Computed properties of Na2PbGeTe4 (I-42m)

This crystal was derived from Na2PbGeSe4 (Cm) by replacing Se by Te.

Our DFT code relaxed the cell in r2SCAN, with our DFT code's soft PAW datasets, plane waves to 500 eV, Gaussian smearing of 0.02 eV. That geometry also served for the hybrid HSE06 (our DFT code). A copy was also relaxed with PBEsol (our DFT code).

Computing times, on virtual CPUs of a shared Intel Xeon server
Method | k-points | One run
r2SCAN (our DFT code) | 5×5×5 | 2.6 min on 1 CPU
PBEsol (our DFT code) | 5×5×5 | 83 s on 1 CPU
r2SCAN+rVV10 (our DFT code) | 5×5×5 | 90 s on 1 CPU
TASK (GPAW) | 5×5×5 | not given
B1WC (VASP) | 3×3×3 | not given
HSE06 (our DFT code) | 3×3×3 | 3.2 min on 1 CPU
One run is the wall time to compute the 8-atom cell from scratch, at fixed geometry with those k-points, plus any analysis of its bands, orbitals and charges, which differs between methods.

Spin-orbit coupling is left out of the properties listed below, though the crystal holds Pb and Te.

The crystal is tetragonal (I-42m). Its primitive cell in fractional coordinates:
a, b, c = 6.895, 6.895, 6.895 Å; α, β, γ = 108.68°, 108.68°, 111.06°
Na 0.732 0.232 0.9837
Na 0.232 0.732 0.9837
Ge 0.732 0.732 0.4837
Te 0.3521 0.3521 0.1081
Te 0.7278 0.7278 0.8594
Te 0.1118 0.7361 0.4837
Te 0.7361 0.1118 0.4837
Pb 0.232 0.232 0.4837

Ge has 4 Te at 2.61 Å.

Band gap (eV): r2SCAN gives 0.59, HSE06 gives 0.86, PBEsol gives 0.15
Formation energy (eV/atom): r2SCAN gives −0.578, PBEsol gives −0.444
Volume per atom (Å³): r2SCAN gives 31.52, PBEsol gives 29.71
Bulk modulus (GPa): PBEsol gives 24
Harmonic-mean electron mass (m_e): r2SCAN gives 0.265
Harmonic-mean hole mass (m_e): r2SCAN gives 0.42

In r2SCAN the gap is indirect; the valence edge is mainly Te p; the conduction edge is mainly Te p and Ge s.

At 0 K, r2SCAN finds no imaginary vibration at the zone centre, though the machine-learned potential PET-MAD-S 1.6 finds it unstable, with imaginary vibration in a supercell of 64 atoms (down to 30i cm⁻¹).